Relaxed structures: Fe2Co5Ni

In Fe2Co5Ni, every Fe atom was replaced by Mn, Cu or Ru. Each began in the structure of Fe2Co5Ni, and the atoms and the lattice relaxed within its symmetry.

Ru2Co5Ni (P4/mmm), held on the lattice of Fe2Co5Ni, spin-polarized, relaxed in PBEsol (VASP):
{"group": "P4/mmm", "cell": {"a": 2.445, "c": 14.14}, "sites": [["Co", "1a", 0, 0, 0], ["Co", "2h", 0.5, 0.5, 0.1189], ["Co", "2h", 0.5, 0.5, 0.3788], ["Ni", "1b", 0, 0, 0.5], ["Ru", "2g", 0, 0, 0.2499]]}
